Relaxed structures: Ga3AlAs4

A uniaxial stress strained Ga3AlAs4 along [001]. Positive strain is tensile. The atoms and the rest of the lattice relaxed, so that the only stress is the imposed one.

Ga3AlAs4 (Amm2), -1.5% uniaxial strain along [001], relaxed in PBE (GPAW):
{"group": "Amm2", "cell": {"a": 4.096, "b": 8.186, "c": 11.329}, "sites": [["Al", "2a", 0, 0, 0.0003], ["As", "2b", 0.5, 0, 0.1237], ["As", "2b", 0.5, 0, 0.625], ["As", "4d", 0, 0.2489, 0.8756], ["Ga", "2a", 0, 0, 0.4998], ["Ga", "4e", 0.5, 0.2496, 0.25]]}

Ga3AlAs4 (Amm2), -3% uniaxial strain along [001], relaxed in PBE (GPAW):
{"group": "Amm2", "cell": {"a": 4.117, "b": 8.227, "c": 11.156}, "sites": [["Al", "2a", 0, 0, 0.0003], ["As", "2b", 0.5, 0, 0.1235], ["As", "2b", 0.5, 0, 0.625], ["As", "4d", 0, 0.249, 0.8757], ["Ga", "2a", 0, 0, 0.4998], ["Ga", "4e", 0.5, 0.2496, 0.25]]}

Ga3AlAs4 (Amm2), -4.5% uniaxial strain along [001], relaxed in PBE (GPAW):
{"group": "Amm2", "cell": {"a": 4.138, "b": 8.27, "c": 10.984}, "sites": [["Al", "2a", 0, 0, 0.0002], ["As", "2b", 0.5, 0, 0.1233], ["As", "2b", 0.5, 0, 0.625], ["As", "4d", 0, 0.249, 0.8758], ["Ga", "2a", 0, 0, 0.4999], ["Ga", "4e", 0.5, 0.2495, 0.25]]}

Ga3AlAs4 (Amm2), -4.5% uniaxial strain along [001], other dimensions held, relaxed in PBE (GPAW):
{"group": "Amm2", "cell": {"a": 4.075, "b": 8.153, "c": 10.984}, "sites": [["Al", "2a", 0, 0, 0.0002], ["As", "2b", 0.5, 0, 0.1235], ["As", "2b", 0.5, 0, 0.6251], ["As", "4d", 0, 0.249, 0.8757], ["Ga", "2a", 0, 0, 0.4998], ["Ga", "4e", 0.5, 0.2495, 0.25]]}
